Orthorhombic CdB4Ge from first principles

The starting structure is that of AlB2 (P6/mmm), with Al replaced by equal parts of Cd and Ge in one ordered arrangement.

We optimised the atoms and lattice with plane-wave PBE in VASP, keeping the symmetry. For comparison we relaxed it with the machine-learned potential MACE-MPA-0.

Computing times, on virtual CPUs of a shared server
Method | k-points | One run
PBE (VASP) | 13×10×7 | 98 s on 1 CPU
rSCAN (VASP) | 13×10×7 | 3.5 min on 1 CPU
MACE-MPA-0 | n/a | under 1 s on 1 CPU
One run is the wall time to compute the 6-atom cell from scratch, at fixed geometry with those k-points, plus any analysis of its bands, orbitals and charges, which differs between methods.

A machine-learned potential finds that this structure, once disturbed, distorts and gains at least 41 meV per atom. The density of states is a broadened average over interpolated bands, and can be 20% or more from the value at the Fermi level itself.

The crystal is orthorhombic (Pmmm). Its primitive cell in extended XYZ format, in Å:
6
Lattice="3.1027 0 0 0 3.9104 0 0 0 5.4004" pbc="T T T"
B 1.551 1.955 4.504
B 0 1.955 3.585
B 0 1.955 1.815
B 1.551 1.955 0.896
Ge 1.551 0 2.7
Cd 0 0 0

Formation energy (eV/atom): PBE gives 0.545, MACE-MPA-0 gives 0.545
Volume per atom (Å³): PBE gives 10.92, MACE-MPA-0 gives 11.45
Density of states at E_F (states/eV per atom): PBE gives 0.25

It has no band gap in PBE.

At 0 K, MACE-MPA-0 finds it unstable, with imaginary vibration at the zone centre (down to 223i cm⁻¹). In PBE it is unstable against its elements.